Relaxed structures: WAl12

In WAl12, one W atom in 4 was replaced by Si, Rh or La. All runs used one cell of 52 atoms, in which the atoms and the lattice relaxed.

Si substituting for W in WAl12 (Im-3), 1 in 4, relaxed in r2SCAN:
{"group": "Fm-3", "cell": {"a": 15.073}, "sites": [["Al", "48h", 0, 0.0935, 0.3478], ["Al", "48h", 0, 0.0941, 0.1589], ["Al", "96i", 0.0953, 0.249, 0.3436], ["Si", "4a", 0, 0, 0], ["W", "4b", 0, 0, 0.5], ["W", "8c", 0.25, 0.25, 0.25]]}

Si substituting for W in WAl12 (Im-3), 1 in 4, relaxed in PBEsol:
{"group": "Fm-3", "cell": {"a": 15.085}, "sites": [["Al", "48h", 0, 0.0929, 0.3473], ["Al", "48h", 0, 0.0935, 0.1596], ["Al", "96i", 0.0948, 0.249, 0.3431], ["Si", "4a", 0, 0, 0], ["W", "4b", 0, 0, 0.5], ["W", "8c", 0.25, 0.25, 0.25]]}

Si substituting for W in WAl12 (Im-3), 1 in 4, relaxed in r2SCAN+SOC:
{"group": "Fm-3", "cell": {"a": 15.072}, "sites": [["Al", "48h", 0, 0.0935, 0.3478], ["Al", "48h", 0, 0.0941, 0.1587], ["Al", "96i", 0.0953, 0.249, 0.3436], ["Si", "4a", 0, 0, 0], ["W", "4b", 0, 0, 0.5], ["W", "8c", 0.25, 0.25, 0.25]]}

Si substituting for W in WAl12 (Im-3), 1 in 4, relaxed in HSE06:
{"group": "Fm-3", "cell": {"a": 15.119}, "sites": [["Al", "48h", 0, 0.0932, 0.3478], ["Al", "48h", 0, 0.0939, 0.1607], ["Al", "96i", 0.095, 0.249, 0.3433], ["Si", "4a", 0, 0, 0], ["W", "4b", 0, 0, 0.5], ["W", "8c", 0.25, 0.25, 0.25]]}

Rh substituting for W in WAl12 (Im-3), 1 in 4, relaxed in r2SCAN:
{"group": "Fm-3", "cell": {"a": 15.045}, "sites": [["Al", "48h", 0, 0.0935, 0.1544], ["Al", "48h", 0, 0.095, 0.3479], ["Al", "96i", 0.096, 0.2499, 0.1559], ["Rh", "4a", 0, 0, 0], ["W", "4b", 0, 0, 0.5], ["W", "8c", 0.25, 0.25, 0.25]]}

Rh substituting for W in WAl12 (Im-3), 1 in 4, relaxed in PBEsol:
{"group": "Fm-3", "cell": {"a": 15.045}, "sites": [["Al", "48h", 0, 0.0931, 0.1549], ["Al", "48h", 0, 0.0942, 0.3472], ["Al", "96i", 0.0954, 0.2499, 0.1565], ["Rh", "4a", 0, 0, 0], ["W", "4b", 0, 0, 0.5], ["W", "8c", 0.25, 0.25, 0.25]]}

Rh substituting for W in WAl12 (Im-3), 1 in 4, relaxed in r2SCAN+SOC:
{"group": "Fm-3", "cell": {"a": 15.044}, "sites": [["Al", "48h", 0, 0.0935, 0.1544], ["Al", "48h", 0, 0.095, 0.3479], ["Al", "96i", 0.096, 0.2499, 0.1559], ["Rh", "4a", 0, 0, 0], ["W", "4b", 0, 0, 0.5], ["W", "8c", 0.25, 0.25, 0.25]]}

Rh substituting for W in WAl12 (Im-3), 1 in 4, relaxed in HSE06:
{"group": "Fm-3", "cell": {"a": 15.076}, "sites": [["Al", "48h", 0, 0.0934, 0.1548], ["Al", "48h", 0, 0.0946, 0.3477], ["Al", "96i", 0.0958, 0.2499, 0.1562], ["Rh", "4a", 0, 0, 0], ["W", "4b", 0, 0, 0.5], ["W", "8c", 0.25, 0.25, 0.25]]}

La substituting for W in WAl12 (Im-3), 1 in 4, relaxed in r2SCAN:
{"group": "Fm-3", "cell": {"a": 15.279}, "sites": [["Al", "48h", 0, 0.0929, 0.3492], ["Al", "48h", 0, 0.0988, 0.1704], ["Al", "96i", 0.0971, 0.2477, 0.3425], ["La", "4a", 0, 0, 0], ["W", "4b", 0, 0, 0.5], ["W", "8c", 0.25, 0.25, 0.25]]}

La substituting for W in WAl12 (Im-3), 1 in 4, relaxed in PBEsol:
{"group": "Fm-3", "cell": {"a": 15.269}, "sites": [["Al", "48h", 0, 0.0923, 0.3485], ["Al", "48h", 0, 0.0969, 0.1701], ["Al", "96i", 0.0963, 0.2479, 0.342], ["La", "4a", 0, 0, 0], ["W", "4b", 0, 0, 0.5], ["W", "8c", 0.25, 0.25, 0.25]]}

La substituting for W in WAl12 (Im-3), 1 in 4, relaxed in r2SCAN+SOC:
{"group": "Fm-3", "cell": {"a": 15.278}, "sites": [["Al", "48h", 0, 0.0929, 0.3491], ["Al", "48h", 0, 0.0989, 0.1703], ["Al", "96i", 0.0971, 0.2476, 0.3425], ["La", "4a", 0, 0, 0], ["W", "4b", 0, 0, 0.5], ["W", "8c", 0.25, 0.25, 0.25]]}

La substituting for W in WAl12 (Im-3), 1 in 4, relaxed in HSE06:
{"group": "Fm-3", "cell": {"a": 15.315}, "sites": [["Al", "48h", 0, 0.0921, 0.3488], ["Al", "48h", 0, 0.0968, 0.1718], ["Al", "96i", 0.0965, 0.2479, 0.3421], ["La", "4a", 0, 0, 0], ["W", "4b", 0, 0, 0.5], ["W", "8c", 0.25, 0.25, 0.25]]}
